Relaxed structures: BaSe2O5

Sheets with different numbers of (100) layers were taken from layered BaSe2O5, stacked as in the bulk. Indices refer to the conventional cell of the ordered crystal (C2/c). Each sheet stands free in vacuum, and its atoms and in-plane lattice relaxed.

BaSe2O5 (C2/c), relaxed in rVV10 (our DFT code):
{"group": "C2/c", "cell": {"a": 14.972, "b": 4.869, "c": 9.238, "beta": 127.7}, "sites": [["Ba", "4a", 0, 0, 0], ["O", "4e", 0, 0.362, 0.75], ["O", "8f", 0.1294, 0.1454, 0.3838], ["O", "8f", 0.1407, 0.4975, 0.1733], ["Se", "8f", 0.1487, 0.4871, 0.3644]]}

A sheet of BaSe2O5 (C2/c), 1 layer, relaxed in HSE06+D3 (VASP):
16
Lattice="4.8234 0 0 0 9.3133 0 0 0 16.4493" pbc="T T F"
Se 2.51 2.019 6.534
Se 2.313 6.676 6.534
O 2.426 0.366 6.625
O 2.397 5.023 6.625
O 4.118 2.353 6.733
O 0.706 7.009 6.733
Ba 0 0 8.225
O 1.796 2.328 8.225
Ba 0 4.657 8.225
O 3.028 6.985 8.225
O 4.118 2.304 9.716
O 0.706 6.961 9.716
O 2.426 4.291 9.824
O 2.397 8.947 9.824
Se 2.51 2.638 9.916
Se 2.313 7.294 9.916

A sheet of BaSe2O5 (C2/c), 1 layer, relaxed in rVV10 (our DFT code):
16
Lattice="4.8172 0 0 0 9.2884 0 0 0 16.4493" pbc="T T F"
Se 2.51 2.015 6.469
Se 2.308 6.659 6.469
O 2.421 0.322 6.559
O 2.397 4.966 6.559
O 4.157 2.351 6.673
O 0.66 6.995 6.673
Ba 0 0 8.225
O 1.748 2.322 8.225
Ba 0 4.644 8.225
O 3.069 6.966 8.225
O 4.157 2.293 9.777
O 0.66 6.938 9.777
O 2.421 4.322 9.89
O 2.397 8.966 9.89
Se 2.51 2.629 9.981
Se 2.308 7.273 9.981

A sheet of BaSe2O5 (C2/c), 1 layer, relaxed in r2SCAN+D3(BJ) (our DFT code):
16
Lattice="4.8006 0 0 0 9.2835 0 0 0 16.4493" pbc="T T F"
Se 2.492 2.007 6.519
Se 2.308 6.649 6.519
O 2.407 0.349 6.617
O 2.393 4.99 6.617
O 4.104 2.344 6.724
O 0.697 6.985 6.724
Ba 0 0 8.225
O 1.756 2.321 8.225
Ba 0 4.642 8.225
O 3.045 6.963 8.225
O 4.104 2.298 9.726
O 0.697 6.94 9.726
O 2.407 4.293 9.833
O 2.393 8.935 9.833
Se 2.492 2.635 9.93
Se 2.308 7.277 9.93

A sheet of BaSe2O5 (C2/c), 2 layers, relaxed in HSE06+D3 (VASP):
32
Lattice="4.8319 0 0 0 9.2973 0 0 0 22.3054" pbc="T T F"
Se 2.524 2.073 6.48
Se 2.308 6.721 6.48
O 2.439 0.42 6.58
O 2.393 5.068 6.58
O 4.131 2.405 6.7
O 0.701 7.054 6.7
Ba 0.007 0.054 8.177
O 1.803 2.394 8.158
Ba 4.825 4.702 8.177
O 3.029 7.042 8.158
O 4.102 2.331 9.694
O 0.73 6.979 9.694
O 2.436 4.34 9.775
O 2.396 8.989 9.775
Se 2.485 2.688 9.87
Se 2.347 7.337 9.87
Se 4.763 2.145 12.436
Se 0.069 6.794 12.436
O 4.812 0.493 12.53
O 0.02 5.142 12.53
O 3.146 2.502 12.612
O 1.686 7.151 12.612
Ba 2.423 0.131 14.129
O 0.613 2.44 14.148
Ba 2.409 4.78 14.129
O 4.219 7.088 14.148
O 3.117 2.428 15.605
O 1.715 7.076 15.605
O 4.809 4.414 15.725
O 0.023 9.062 15.725
Se 4.724 2.76 15.825
Se 0.108 7.409 15.825

A sheet of BaSe2O5 (C2/c), 2 layers, relaxed in rVV10 (our DFT code):
32
Lattice="4.8411 0 0 0 9.2637 0 0 0 22.3054" pbc="T T F"
Se 2.53 2.13 6.43
Se 2.311 6.761 6.43
O 2.436 0.438 6.542
O 2.405 5.069 6.542
O 4.177 2.461 6.651
O 0.664 7.093 6.651
Ba 0.013 0.116 8.193
O 1.761 2.461 8.171
Ba 4.828 4.748 8.193
O 3.08 7.092 8.171
O 4.148 2.381 9.735
O 0.693 7.013 9.735
Se 2.483 2.742 9.949
O 2.436 4.434 9.873
Se 2.358 7.374 9.949
O 2.405 9.066 9.873
O 4.826 0.382 12.432
Se 4.779 2.074 12.357
O 0.015 5.014 12.432
Se 0.062 6.706 12.357
O 3.114 2.435 12.57
O 1.727 7.066 12.57
Ba 2.433 0.068 14.112
O 0.66 2.355 14.135
Ba 2.408 4.7 14.112
O 4.181 6.987 14.135
O 3.084 2.355 15.655
O 1.757 6.987 15.655
O 4.825 4.378 15.763
O 0.016 9.01 15.763
Se 4.731 2.686 15.876
Se 0.11 7.318 15.876

A sheet of BaSe2O5 (C2/c), 2 layers, relaxed in r2SCAN+D3(BJ) (our DFT code):
32
Lattice="4.8147 0 0 0 9.2602 0 0 0 22.3054" pbc="T T F"
Se 2.514 2.068 6.509
Se 2.301 6.698 6.509
O 2.428 0.411 6.638
O 2.387 5.041 6.638
O 4.123 2.406 6.731
O 0.692 7.036 6.731
Ba 0.017 0.065 8.233
O 1.767 2.414 8.195
Ba 4.798 4.695 8.233
O 3.047 7.045 8.195
O 4.087 2.34 9.725
O 0.728 6.97 9.725
Se 2.461 2.685 9.927
O 2.4 4.343 9.864
Se 2.354 7.315 9.927
O 2.415 8.973 9.864
O 0.008 0.471 12.442
Se 4.761 2.129 12.378
O 4.807 5.101 12.442
Se 0.054 6.759 12.378
O 3.135 2.474 12.58
O 1.679 7.104 12.58
Ba 2.424 0.118 14.072
O 0.64 2.4 14.111
Ba 2.391 4.749 14.072
O 4.175 7.03 14.111
O 3.099 2.408 15.575
O 1.716 7.038 15.575
O 4.794 4.403 15.668
O 0.021 9.033 15.668
Se 4.708 2.746 15.796
Se 0.106 7.376 15.796
